Relaxed structures: In2GaAs3

In In2GaAs3, every In atom was replaced by Al or Sb. Each began in the structure of In2GaAs3, and the atoms and the lattice relaxed within its symmetry.

Sb2GaAs3 (P3m1), unstable to distortion according to a learned potential, relaxed in PBEsol (VASP):
{"group": "P3m1", "cell": {"a": 3.936, "c": 12.93}, "sites": [["As", "1a", 0, 0, 0.7556], ["As", "1b", "1/3", "2/3", 0.1273], ["As", "1c", "2/3", "1/3", 0.3857], ["Ga", "1b", "1/3", "2/3", 0.3256], ["Sb", "1a", 0, 0, 0.0147], ["Sb", "1c", "2/3", "1/3", 0.641]]}

Sb2GaAs3 (P3m1), held on the lattice of In2GaAs3, relaxed in PBEsol (VASP):
{"group": "P3m1", "cell": {"a": 4.208, "c": 10.332}, "sites": [["As", "1a", 0, 0, 0.7498], ["As", "1b", "1/3", "2/3", 0.139], ["As", "1c", "2/3", "1/3", 0.3143], ["Ga", "1b", "1/3", "2/3", 0.4196], ["Sb", "1a", 0, 0, 0.0103], ["Sb", "1c", "2/3", "1/3", 0.617]]}
